Relaxed structures: AlTe

In AlTe, a fraction x of the Te atoms was replaced by S. Every composition used one cell of 8 atoms with 4 of these sites, and the atoms and the lattice relaxed.

AlTe (C2/m), relaxed in rVV10 (our DFT code):
{"group": "C2/m", "cell": {"a": 7.219, "b": 4.175, "c": 8.512, "beta": 90.08}, "sites": [["Al", "4i", 0, 0, 0.1502], ["Te", "4i", 0.1668, 0.5, 0.2988]]}

AlTe (C2/m), relaxed in LDA (VASP):
{"group": "C2/m", "cell": {"a": 7.034, "b": 4.07, "c": 8.378, "beta": 90.1}, "sites": [["Al", "4i", 0.0001, 0, 0.1512], ["Te", "4i", 0.1668, 0.5, 0.3023]]}

AlTe (C2/m), relaxed in r2SCAN+D3(BJ)-ATM (our DFT code):
{"group": "C2/m", "cell": {"a": 7.1, "b": 4.105, "c": 8.683, "beta": 90.06}, "sites": [["Al", "4i", 0, 0, 0.8535], ["Te", "4i", 0.1667, 0.5, 0.2902]]}

AlTe (C2/m), relaxed in rev-vdW-DF2 (CP2K):
{"group": "C2/m", "cell": {"a": 7.164, "b": 4.142, "c": 8.589, "beta": 90.07}, "sites": [["Al", "4i", 0.0001, 0, 0.1486], ["Te", "4i", 0.1668, 0.5, 0.2974]]}

Al4Te3S (Cm), relaxed in rVV10 (our DFT code):
{"group": "Cm", "cell": {"a": 18.234, "b": 4.047, "c": 6.975, "beta": 112.04}, "sites": [["Al", "2a", 0.0718, 0.5, 0.5605], ["Al", "2a", 0.0726, 0, 0.0767], ["Al", "2a", 0.42, 0, 0.4039], ["Al", "2a", 0.4215, 0.5, 0.9461], ["S", "2a", 0.3656, 0.5, 0.2034], ["Te", "2a", 0.1464, 0, 0.8095], ["Te", "2a", 0.1546, 0.5, 0.3137], ["Te", "2a", 0.3474, 0, 0.6863]]}

Al4Te3S (Cm), relaxed in r2SCAN+D3(BJ)-ATM (our DFT code):
{"group": "Cm", "cell": {"a": 18.468, "b": 3.98, "c": 6.861, "beta": 111.26}, "sites": [["Al", "2a", 0.0696, 0.5, 0.5565], ["Al", "2a", 0.0717, 0, 0.0771], ["Al", "2a", 0.4214, 0, 0.4045], ["Al", "2a", 0.4238, 0.5, 0.9493], ["S", "2a", 0.3681, 0.5, 0.2066], ["Te", "2a", 0.1417, 0, 0.8033], ["Te", "2a", 0.1516, 0.5, 0.311], ["Te", "2a", 0.3522, 0, 0.6917]]}

Al4Te3S (Cm), relaxed in HSE06+D3(BJ) (our DFT code):
{"group": "Cm", "cell": {"a": 17.767, "b": 3.927, "c": 6.77, "beta": 111.84}, "sites": [["Al", "2a", 0.0715, 0.5, 0.5537], ["Al", "2a", 0.0748, 0, 0.0835], ["Al", "2a", 0.4178, 0, 0.3979], ["Al", "2a", 0.422, 0.5, 0.9518], ["S", "2a", 0.3599, 0.5, 0.1992], ["Te", "2a", 0.1456, 0, 0.8071], ["Te", "2a", 0.1597, 0.5, 0.3178], ["Te", "2a", 0.3488, 0, 0.689]]}

Al2TeS (C2/m), relaxed in rVV10 (our DFT code):
{"group": "C2/m", "cell": {"a": 17.29, "b": 3.92, "c": 6.666, "beta": 105.55}, "sites": [["Al", "4i", 0.1723, 0.5, 0.6812], ["Al", "4i", 0.1734, 0, 0.2041], ["S", "4i", 0.1177, 0.5, 0.3191], ["Te", "4i", 0.0888, 0, 0.8001]]}

Al2TeS (C2/m), relaxed in LDA (VASP):
{"group": "C2/m", "cell": {"a": 16.555, "b": 3.819, "c": 6.533, "beta": 99.21}, "sites": [["Al", "4i", 0.1689, 0.5, 0.7354], ["Al", "4i", 0.1752, 0, 0.1913], ["S", "4i", 0.1074, 0, 0.854], ["Te", "4i", 0.0939, 0.5, 0.3457]]}

Al2TeS (C2/m), relaxed in r2SCAN+D3(BJ)-ATM (our DFT code):
{"group": "C2/m", "cell": {"a": 17.213, "b": 3.856, "c": 6.589, "beta": 101.5}, "sites": [["Al", "4i", 0.1732, 0.5, 0.7216], ["Al", "4i", 0.1751, 0, 0.1923], ["S", "4i", 0.1174, 0, 0.8432], ["Te", "4i", 0.0949, 0.5, 0.3307]]}

Al2TeS (C2/m), relaxed in HSE06+D3(BJ) (our DFT code):
{"group": "C2/m", "cell": {"a": 16.674, "b": 3.81, "c": 6.496, "beta": 101.61}, "sites": [["Al", "4i", 0.1709, 0.5, 0.7203], ["Al", "4i", 0.1736, 0, 0.1914], ["S", "4i", 0.1125, 0, 0.8406], ["Te", "4i", 0.0902, 0.5, 0.3278]]}

Al2TeS (C2/m), relaxed in rev-vdW-DF2 (CP2K):
{"group": "C2/m", "cell": {"a": 17.3, "b": 3.888, "c": 6.599, "beta": 104.73}, "sites": [["Al", "4i", 0.1728, 0.5, 0.6844], ["Al", "4i", 0.174, 0, 0.2055], ["S", "4i", 0.1178, 0.5, 0.3226], ["Te", "4i", 0.0887, 0, 0.8038]]}

Al4TeS3 (Cm), relaxed in rVV10 (our DFT code):
{"group": "Cm", "cell": {"a": 17.6, "b": 3.771, "c": 6.47, "beta": 111.09}, "sites": [["Al", "2a", 0.0749, 0, 0.084], ["Al", "2a", 0.075, 0.5, 0.5662], ["Al", "2a", 0.418, 0, 0.4187], ["Al", "2a", 0.4182, 0.5, 0.9173], ["S", "2a", 0.1343, 0, 0.4673], ["S", "2a", 0.3575, 0.5, 0.5257], ["S", "2a", 0.3582, 0, 0.0242], ["Te", "2a", 0.1638, 0.5, 0.9965]]}

Al4TeS3 (Cm), relaxed in r2SCAN+D3(BJ)-ATM (our DFT code):
{"group": "Cm", "cell": {"a": 17.779, "b": 3.716, "c": 6.375, "beta": 110.38}, "sites": [["Al", "2a", 0.0736, 0, 0.0817], ["Al", "2a", 0.0736, 0.5, 0.5645], ["Al", "2a", 0.4195, 0, 0.4211], ["Al", "2a", 0.4197, 0.5, 0.9193], ["S", "2a", 0.1318, 0, 0.464], ["S", "2a", 0.3604, 0.5, 0.5292], ["S", "2a", 0.3611, 0, 0.0284], ["Te", "2a", 0.1604, 0.5, 0.9918]]}

Al4TeS3 (Cm), relaxed in HSE06+D3(BJ) (our DFT code):
{"group": "Cm", "cell": {"a": 17.249, "b": 3.672, "c": 6.306, "beta": 111.04}, "sites": [["Al", "2a", 0.0751, 0, 0.0862], ["Al", "2a", 0.0762, 0.5, 0.5658], ["Al", "2a", 0.4171, 0.5, 0.9173], ["Al", "2a", 0.4176, 0, 0.4167], ["S", "2a", 0.1383, 0, 0.4718], ["S", "2a", 0.3553, 0, 0.0209], ["S", "2a", 0.3561, 0.5, 0.5238], ["Te", "2a", 0.1643, 0.5, 0.9975]]}

AlS (C2/m), relaxed in r2SCAN+D3(BJ) (our DFT code):
{"group": "C2/m", "cell": {"a": 6.18, "b": 3.569, "c": 7.924, "beta": 90.0}, "sites": [["Al", "4i", 0.0001, 0, 0.1626], ["S", "4i", 0.1667, 0.5, 0.2942]]}

AlS (C2/m), relaxed in rVV10 (our DFT code):
{"group": "C2/m", "cell": {"a": 6.273, "b": 3.623, "c": 7.865, "beta": 90.02}, "sites": [["Al", "4i", 0.0001, 0, 0.1644], ["S", "4i", 0.1668, 0.5, 0.2976]]}

AlS (C2/m), relaxed in r2SCAN+D3(BJ)-ATM (our DFT code):
{"group": "C2/m", "cell": {"a": 6.185, "b": 3.572, "c": 7.966, "beta": 90.02}, "sites": [["Al", "4i", 0, 0, 0.1619], ["S", "4i", 0.1667, 0.5, 0.2927]]}

AlS (started in C2/m), relaxed in HSE06+D3(BJ) (our DFT code):
{"group": "P-3m1", "cell": {"a": 3.534, "c": 7.761}, "sites": [["Al", "2c", 0, 0, 0.1651], ["S", "2d", "1/3", "2/3", 0.3007]]}

AlS (C2/m), relaxed in rev-vdW-DF2 (CP2K):
{"group": "C2/m", "cell": {"a": 6.205, "b": 3.585, "c": 7.836, "beta": 90.03}, "sites": [["Al", "4i", 0.0001, 0, 0.1647], ["S", "4i", 0.1667, 0.5, 0.3007]]}
